Relaxed structures: Mg4ZnCdO6

One point defect at a time was put into Mg4ZnCdO6: O vacancy (next to 5 Mg and 1 Zn); Mg vacancy (site 2 of 4). The perfect cell has 24 atoms. Its lattice was held, and the atoms relaxed.

Mg4ZnCdO6 (Pm), relaxed in r2SCAN:
{"group": "Pm", "cell": {"a": 5.29, "b": 3.042, "c": 7.486, "beta": 90.2}, "sites": [["Cd", "1a", 0.4172, 0, 0.3349], ["Mg", "1a", 0.0813, 0, 0.6725], ["Mg", "1a", 0.7508, 0, 0.9929], ["Mg", "1b", 0.2494, 0.5, 0.9971], ["Mg", "1b", 0.916, 0.5, 0.3312], ["O", "1a", 0.0697, 0, 0.1586], ["O", "1a", 0.4128, 0, 0.8366], ["O", "1a", 0.7688, 0, 0.5037], ["O", "1b", 0.2321, 0.5, 0.5189], ["O", "1b", 0.5984, 0.5, 0.1468], ["O", "1b", 0.9189, 0.5, 0.8344], ["Zn", "1b", 0.5846, 0.5, 0.6724]]}

A neutral O vacancy (next to 5 Mg and 1 Zn) in Mg4ZnCdO6 (Pm), 24-atom cell, relaxed in r2SCAN:
23
Lattice="0 6.0842 0 -5.2895 3.0421 0.0091 -0.0129 3.0421 7.4863" pbc="T T T"
Mg -3.914 3.76 0.039
Mg -3.914 6.888 0.039
Mg -1.307 5.324 0.052
O -2.105 3.75 1.208
O -2.105 6.897 1.208
O -4.841 8.366 1.264
Zn -3.594 5.324 2.24
Mg -0.495 3.889 2.513
Mg -0.495 6.758 2.513
Zn -3.068 8.366 2.452
O -1.193 2.282 3.595
O -1.149 5.324 3.721
O -4.064 6.854 3.744
O -4.064 9.878 3.744
Cd -2.202 3.801 4.957
Mg -4.835 5.324 5.01
Cd -2.202 6.846 4.957
Mg -4.83 8.366 5.042
O -0.352 3.812 6.337
O -0.352 6.836 6.337
O -3.162 5.324 6.373
O -3.15 8.366 6.413
Mg -1.361 5.324 7.451

A neutral O vacancy (next to 5 Mg and 1 Zn) in Mg4ZnCdO6 (Pm), 24-atom cell, relaxed in PBEsol:
23
Lattice="0 6.0922 0 -5.288 3.0461 0.0079 -0.0112 3.0461 7.4907" pbc="T T T"
Mg -3.914 3.765 0.044
Mg -1.311 5.331 0.044
Mg -3.914 6.896 0.044
O -2.108 3.755 1.21
O -2.108 6.906 1.21
O -4.843 8.377 1.264
Zn -3.564 5.331 2.249
Mg -0.495 3.891 2.512
Mg -0.495 6.77 2.512
Zn -3.07 8.377 2.457
O -1.19 2.285 3.596
O -1.156 5.331 3.724
O -4.058 6.865 3.741
O -4.058 9.888 3.741
Cd -2.2 3.804 4.959
Mg -4.831 5.331 5.012
Cd -2.2 6.857 4.959
Mg -4.826 8.377 5.045
O -0.352 3.816 6.34
O -0.352 6.845 6.34
O -3.162 5.331 6.373
O -3.15 8.377 6.419
Mg -1.36 5.331 7.45

A neutral Mg vacancy (site 2 of 4) in Mg4ZnCdO6 (Pm), 24-atom cell, spin-polarized, relaxed in r2SCAN:
23
Lattice="0 6.0842 0 -5.2895 3.0421 0.0091 -0.0129 3.0421 7.4863" pbc="T T T"
Mg -1.296 2.3 0.063
Mg -1.296 5.306 0.063
Mg -4.012 6.845 0.099
O -2.181 6.845 1.239
O -2.094 3.803 1.308
O -4.905 5.397 1.318
O -4.905 8.292 1.318
Zn -3.146 5.262 2.293
Zn -3.146 8.428 2.293
Mg -0.404 6.845 2.384
Mg -0.407 3.803 2.504
O -1.209 2.283 3.671
O -1.209 5.322 3.671
O -4.045 9.887 3.741
O -4.07 6.845 3.795
Cd -2.213 3.803 4.909
Mg -4.851 5.329 5.035
Cd -2.247 6.845 5.008
Mg -4.851 8.361 5.035
O -0.501 3.803 6.225
O -3.125 5.186 6.312
O -0.399 6.845 6.31
O -3.125 8.503 6.312

A neutral Mg vacancy (site 2 of 4) in Mg4ZnCdO6 (Pm), 24-atom cell, spin-polarized, relaxed in PBEsol:
23
Lattice="0 6.0922 0 -5.288 3.0461 0.0079 -0.0112 3.0461 7.4907" pbc="T T T"
Mg -1.306 2.292 0.041
Mg -1.306 5.323 0.041
Mg -4 6.854 0.093
O -2.187 6.854 1.242
O -2.101 3.808 1.318
O -4.907 5.407 1.318
O -4.907 8.301 1.318
Zn -3.149 5.271 2.307
Zn -3.149 8.437 2.307
Mg -0.408 6.854 2.385
Mg -0.413 3.808 2.508
O -1.205 2.277 3.673
O -1.205 5.338 3.673
O -4.044 9.9 3.728
O -4.048 6.854 3.78
Cd -2.21 3.808 4.914
Cd -2.244 6.854 5.023
Mg -4.839 5.344 5.057
Mg -4.839 8.363 5.057
O -0.487 3.808 6.225
O -3.122 5.205 6.307
O -0.401 6.854 6.315
O -3.122 8.503 6.307
